Relaxed structures: Nb2C

A uniaxial stress strained Nb2C along [11-20]. Positive strain is tensile. The atoms and the rest of the lattice relaxed, so that the only stress is the imposed one.

Nb2C (P-3m1), -1.5% uniaxial strain along [11-20], relaxed in PBE (GPAW):
{"group": "C2/m", "cell": {"a": 5.457, "b": 3.085, "c": 4.992, "beta": 90.86}, "sites": [["C", "2a", 0, 0, 0], ["Nb", "4i", 0.1637, 0.5, 0.7501]]}

Nb2C (P-3m1), -0.75% uniaxial strain along [11-20], relaxed in PBE (GPAW):
{"group": "C2/m", "cell": {"a": 5.443, "b": 3.108, "c": 4.985, "beta": 90.56}, "sites": [["C", "2a", 0, 0, 0], ["Nb", "4i", 0.1645, 0.5, 0.7503]]}

Nb2C (P-3m1), +0.75% uniaxial strain along [11-20], relaxed in PBE (GPAW):
{"group": "C2/m", "cell": {"a": 5.394, "b": 3.155, "c": 4.975, "beta": 91.41}, "sites": [["C", "2a", 0, 0, 0], ["Nb", "4i", 0.1727, 0.5, 0.2496]]}

Nb2C (P-3m1), +1.5% uniaxial strain along [11-20], relaxed in PBE (GPAW):
{"group": "C2/m", "cell": {"a": 5.375, "b": 3.179, "c": 4.968, "beta": 92.08}, "sites": [["C", "2a", 0, 0, 0], ["Nb", "4i", 0.1752, 0.5, 0.2495]]}

Nb2C (P-3m1), +1.5% uniaxial strain along [11-20], other dimensions held, relaxed in PBE (GPAW):
{"group": "C2/m", "cell": {"a": 5.425, "b": 3.179, "c": 4.98, "beta": 90.0}, "sites": [["C", "2a", 0, 0, 0], ["Nb", "4i", 0.1668, 0.5, 0.7513]]}
